Crystal record: ZnAgCu (I4mm)

ZnAgCu was modelled from AuAgCu (Imm2) by replacing Au by Zn.

r2SCAN: meta-GGA DFT, gave the structure
HSE06: hybrid DFT, relaxed for itself

Computing times, on virtual CPUs of a shared AMD EPYC server
Method | k-points | One run
r2SCAN | 14×14×14 | 2.5 min on 1 CPU
HSE06 | 11×11×11 | 50 s on 6 CPUs
One run is the wall time to compute the 3-atom cell from scratch, at fixed geometry with those k-points, plus any analysis of its bands, orbitals and charges, which differs between methods.

The cell's proportions changed by 31% as it relaxed. The plasma energy is the unscreened one, from the bands' slopes on the Fermi surface, which was sampled on a fine grid of its own, and not on the k-mesh. It is not the plasmon's energy, which is shifted by transitions between bands. Among metals that have been measured, Drude fits to optical data mostly come within 10% of such values for simple and noble metals. They are up to about 40% lower for transition metals and their compounds, and lower still for strongly correlated ones. The mean over directions is a root mean square. The resistivity is only the part that phonons cause in a perfect, ordered crystal, by the Boltzmann equation with harmonic phonons and no thermal expansion. In tests, half of 74 compounds measured 1.1 to 2 times r2SCAN's value, or 1.2 to 2.1 times PBEsol's, in part from their defects. A quarter measured more, carbides often several times as much, and a few about a third less than was computed. The mean over directions is the inverse of the mean conductivity, and is near a polycrystal's value. HSE06 tends to make a metal's bands too wide and its moments too large, so a GGA is often nearer to measurement.

{"space_group": "I4mm (No. 107)", "abc_angstrom": [3.02, 3.02, 9.265], "angles": [90, 90, 90], "sites": [["Cu", "2a", 0, 0, 0.0097], ["Ag", "2a", 0, 0, 0.3311], ["Zn", "2a", 0, 0, 0.6495]]}

At 0 K, r2SCAN finds no imaginary vibration in a supercell of 375 atoms.

Method | Formation energy (eV/atom) | Volume per atom (Å³) | Resistivity from phonons at 300 K (mean over directions), in μΩ cm | Drude plasma energy (mean over directions), in eV
r2SCAN | −0.009 | 14.08 | 4.80 | 8.96
HSE06 | −0.040 | 14.62 | n/a | n/a

It has no band gap in r2SCAN. It has none in HSE06 either. The machine-learned potential SevenNet-l3i5 has no result, as it relaxes the crystal to another structure.